Trigonal LuRhH6 from first principles

LuRhH6 was built from LaRhH6 (R-3m) by replacing La by Lu.

The geometry is from PBEsol (our DFT code, 420 eV cutoff) under symmetry constraints. Values from the hybrid HSE06 (our DFT code), the machine-learned potential SevenNet-0 and r2SCAN (VASP) follow a separate relaxation.

Computing times, on virtual CPUs of a shared AMD EPYC server
Method | k-points | One run
PBEsol (our DFT code) | 7×7×7 | 9.1 s on 1 CPU
r2SCAN (VASP) | 7×7×7 | not given
HSE06 (our DFT code) | 4×4×4 | 22 s on 1 CPU
SevenNet-0 | n/a | under 1 s on 1 CPU
One run is the wall time to compute the 8-atom cell from scratch, at fixed geometry with those k-points, plus any analysis of its bands, orbitals and charges, which differs between methods. Semilocal runs correct the energies, forces and stresses of HSE06 (our DFT code) for a coarse k-mesh, and a single run's time leaves them out.

The HSE06 k-mesh is coarse, which can put its gap about 0.05 eV off.

Property | PBEsol | HSE06 | SevenNet-0 | r2SCAN
Band gap (eV) | 0.60 | 1.72 | n/a | 1.20
Formation energy (eV/atom) | −0.405 | −0.449 | −0.371 | −0.399
Volume per atom (Å³) | 7.58 | 7.87 | 8.58 | 7.86
Bulk modulus (GPa) | 89 | 86 | 89 | 86
Harmonic-mean electron mass (m_e) | n/a | 0.479 | n/a | 0.503
Harmonic-mean hole mass (m_e) | 0.20 | 0.24 | n/a | 0.24
Shear modulus (GPa) | 50 | 47 | 25 | 47
Debye temperature from elasticity (K) | 428 | 419 | 312 | 417
Highest TO phonon at Γ (cm⁻¹) | 2017 | 2104 | 1881 | 2089

In PBEsol the gap is indirect; the valence edge is mainly H s; the conduction edge is mainly Rh d and Lu d. The hybrid revM06 in the program VASP has no result, as it failed a test of convergence.

At 0 K, PBEsol finds no imaginary vibration at the zone centre, though SevenNet-0 finds it unstable, with imaginary vibration at the zone centre (down to 73i cm⁻¹).

{"space_group": "R-3m (No. 166, hexagonal axes)", "abc_angstrom": [4.307, 4.307, 11.319], "angles": [90, 90, 120], "sites": [["H", "18h", 0.5152, 0.0303, 0.086], ["Rh", "3b", 0, 0, 0.5], ["Lu", "3a", 0, 0, 0]]}